Relaxed structures: Ca2Ag4ZnGa3

One point defect at a time was put into Ca2Ag4ZnGa3: Ca vacancy; Ag vacancy (site 3 of 3). The perfect cell has 30 atoms. Its lattice was held, and the atoms relaxed.

Ca2Ag4ZnGa3 (P-4m2), relaxed in r2SCAN:
{"group": "P-4m2", "cell": {"a": 4.298, "c": 11.074}, "sites": [["Ag", "1a", 0, 0, 0], ["Ag", "1b", 0.5, 0.5, 0], ["Ag", "2g", 0, 0.5, 0.3643], ["Ca", "2g", 0, 0.5, 0.7516], ["Ga", "1d", 0, 0, 0.5], ["Ga", "2g", 0, 0.5, 0.1357], ["Zn", "1c", 0.5, 0.5, 0.5]]}

Ca2Ag4ZnGa3 (P-4m2), relaxed in PBEsol:
{"group": "P-4m2", "cell": {"a": 4.245, "c": 11.063}, "sites": [["Ag", "1a", 0, 0, 0], ["Ag", "1b", 0.5, 0.5, 0], ["Ag", "2g", 0, 0.5, 0.3628], ["Ca", "2g", 0, 0.5, 0.752], ["Ga", "1d", 0, 0, 0.5], ["Ga", "2g", 0, 0.5, 0.1358], ["Zn", "1c", 0.5, 0.5, 0.5]]}

Ca2Ag4ZnGa3 (P-4m2), relaxed in r2SCAN+D4:
{"group": "P-4m2", "cell": {"a": 4.272, "c": 11.055}, "sites": [["Ag", "1a", 0, 0, 0], ["Ag", "1b", 0.5, 0.5, 0], ["Ag", "2g", 0, 0.5, 0.3639], ["Ca", "2g", 0, 0.5, 0.7514], ["Ga", "1d", 0, 0, 0.5], ["Ga", "2g", 0, 0.5, 0.1362], ["Zn", "1c", 0.5, 0.5, 0.5]]}

A neutral Ca vacancy in Ca2Ag4ZnGa3 (P-4m2), 30-atom cell, relaxed in r2SCAN:
29
Lattice="4.2976 4.2976 0 -8.5952 4.2976 0 0 0 11.0735" pbc="T T T"
Ag -4.298 4.298 0.067
Ag -2.149 6.446 0.06
Ga 2.149 4.298 1.431
Ga -6.479 4.328 1.55
Ga -2.116 4.267 1.55
Ca -4.315 2.172 2.762
Ca -4.281 6.424 2.762
Ag 2.149 4.298 3.933
Ag -2.074 4.243 4.077
Ag -6.521 4.353 4.077
Ga 4.22 4.234 5.545
Ga -4.298 4.298 5.483
Ga 0.078 4.362 5.545
Zn -2.149 6.446 5.522
Zn -2.195 2.068 5.557
Zn 2.195 2.23 5.557
Ag 0 2.149 6.958
Ag -4.333 2.209 7.082
Ag -4.262 6.387 7.082
Ca -6.473 4.308 8.299
Ca -2.122 4.287 8.299
Ca 2.149 4.298 8.338
Ga 0 2.149 9.513
Ga -4.323 2.185 9.609
Ga -4.273 6.41 9.609
Ag 2.127 2.126 11.044
Ag -2.127 2.171 11.044
Ag -8.571 4.308 11.033
Ag -0.024 4.287 11.033

A neutral Ca vacancy in Ca2Ag4ZnGa3 (P-4m2), 30-atom cell, relaxed in PBEsol:
29
Lattice="4.245 4.245 0 -8.49 4.245 0 0 0 11.0633" pbc="T T T"
Ag -4.245 4.245 0.063
Ag -2.123 6.368 0.055
Ga -2.074 4.2 1.535
Ga 2.123 4.245 1.48
Ga -6.416 4.29 1.535
Ca -4.265 2.149 2.758
Ca -4.225 6.341 2.758
Ag -2.063 4.205 4.038
Ag 2.123 4.245 3.964
Ag -6.427 4.285 4.038
Zn -2.158 2.076 5.549
Zn 2.158 2.169 5.549
Ga -4.245 4.245 5.482
Ga 4.197 4.197 5.538
Ga 0.048 4.293 5.538
Zn -2.123 6.368 5.515
Ag 0 2.123 6.99
Ag -4.278 2.175 7.08
Ag -4.212 6.315 7.08
Ca -2.099 4.234 8.301
Ca 2.123 4.245 8.312
Ca -6.391 4.256 8.301
Ga 0 2.123 9.514
Ga -4.271 2.159 9.586
Ga -4.219 6.331 9.586
Ag 0.005 0.004 11.024
Ag -2.109 2.125 11.034
Ag 2.109 2.12 11.034
Ag -0.005 4.241 11.024

A neutral Ca vacancy in Ca2Ag4ZnGa3 (P-4m2), 30-atom cell, relaxed in r2SCAN+D4:
29
Lattice="4.2724 4.2724 0 -8.5448 4.2724 0 0 0 11.0553" pbc="T T T"
Ag -4.272 4.272 0.068
Ag -2.136 6.409 0.059
Ga 2.136 4.272 1.442
Ga -2.098 4.239 1.551
Ga -6.446 4.306 1.551
Ca -4.29 2.161 2.761
Ca -4.255 6.384 2.761
Ag 2.136 4.272 3.928
Ag -2.056 4.212 4.064
Ag -6.489 4.333 4.064
Zn -2.179 2.057 5.549
Zn 2.179 2.216 5.549
Ga 4.195 4.212 5.539
Ga -4.272 4.272 5.466
Ga 0.077 4.333 5.539
Zn -2.136 6.409 5.506
Ag 0 2.136 6.958
Ag -4.309 2.199 7.069
Ag -4.236 6.346 7.069
Ca -6.436 4.283 8.284
Ca -2.108 4.262 8.284
Ca 2.136 4.272 8.319
Ga 0 2.136 9.497
Ga -4.298 2.174 9.584
Ga -4.247 6.37 9.584
Ag 2.117 2.117 11.028
Ag -2.117 2.155 11.028
Ag -8.525 4.28 11.016
Ag -0.02 4.265 11.016

A neutral Ag vacancy (site 3 of 3) in Ca2Ag4ZnGa3 (P-4m2), 30-atom cell, relaxed in r2SCAN:
29
Lattice="4.2976 4.2976 0 -8.5952 4.2976 0 0 0 11.0735" pbc="T T T"
Ga -6.451 4.298 1.505
Ga -2.144 4.297 1.505
Ga 2.149 4.298 1.55
Ca 0 2.149 2.705
Ca -4.307 2.166 2.76
Ca -4.288 6.429 2.76
Ag -6.486 4.329 4.071
Ag -2.109 4.266 4.071
Ag 2.149 4.298 4.138
Ga -4.298 4.298 5.553
Zn -2.149 6.446 5.553
Ga 0.003 0.273 5.693
Zn 1.825 2.142 5.699
Zn -1.825 2.156 5.699
Ga -0.003 4.025 5.693
Ag 0.111 6.349 6.894
Ag -4.409 6.544 6.894
Ca -6.432 4.282 8.279
Ca -2.163 4.313 8.279
Ca 2.149 4.298 8.313
Ga 0 2.149 9.472
Ga -4.297 2.152 9.472
Ga -4.298 6.443 9.472
Ag -2.152 2.139 11.045
Ag 2.152 2.159 11.045
Ag -4.298 4.298 11.033
Ag 0.007 4.306 11.043
Ag -2.149 6.446 11.031
Ag -4.304 8.587 11.043

A neutral Ag vacancy (site 3 of 3) in Ca2Ag4ZnGa3 (P-4m2), 30-atom cell, relaxed in PBEsol:
29
Lattice="4.245 4.245 0 -8.49 4.245 0 0 0 11.0633" pbc="T T T"
Ga -2.112 4.237 1.505
Ga 2.123 4.245 1.541
Ga -6.378 4.253 1.505
Ca 0 2.123 2.713
Ca -4.254 2.139 2.754
Ca -4.236 6.351 2.754
Ag -2.077 4.211 4.052
Ag 2.123 4.245 4.111
Ag -6.413 4.279 4.052
Ga -4.245 4.245 5.545
Zn -2.123 6.368 5.547
Ga 0 0.256 5.697
Zn -1.842 2.127 5.694
Zn 1.842 2.118 5.694
Ga 0 3.989 5.697
Ag 0.091 6.282 6.934
Ag -4.336 6.453 6.934
Ca -6.346 4.224 8.276
Ca 2.123 4.245 8.3
Ca -2.144 4.266 8.276
Ga 0 2.123 9.385
Ga -4.241 2.122 9.485
Ga -4.249 6.368 9.485
Ag -0.008 0.012 11.02
Ag -2.105 2.112 11.021
Ag 2.105 2.133 11.021
Ag -4.245 4.245 11.036
Ag 0.008 4.233 11.02
Ag -2.123 6.368 11.036

A neutral Ag vacancy (site 3 of 3) in Ca2Ag4ZnGa3 (P-4m2), 30-atom cell, relaxed in r2SCAN+D4:
29
Lattice="4.2724 4.2724 0 -8.5448 4.2724 0 0 0 11.0553" pbc="T T T"
Ga -6.415 4.275 1.51
Ga -2.13 4.27 1.51
Ga 2.136 4.272 1.55
Ca 0 2.136 2.707
Ca -4.281 2.153 2.76
Ca -4.264 6.392 2.76
Ag -2.092 4.238 4.064
Ag -6.453 4.306 4.064
Ag 2.136 4.272 4.127
Ga -4.272 4.272 5.54
Zn -2.136 6.409 5.543
Ga 0.001 0.27 5.691
Zn -1.819 2.142 5.697
Zn 1.819 2.13 5.697
Ga -0.001 4.003 5.691
Ag 0.106 6.316 6.892
Ag -4.378 6.501 6.892
Ca -6.394 4.256 8.262
Ca -2.151 4.289 8.262
Ca 2.136 4.272 8.292
Ga 0 2.136 9.419
Ga -4.271 2.139 9.455
Ga -4.274 6.406 9.455
Ag -2.132 2.126 11.02
Ag 2.132 2.146 11.02
Ag -4.272 4.272 11.019
Ag 0.006 4.274 11.019
Ag 4.266 4.271 11.019
Ag -2.136 6.409 11.018
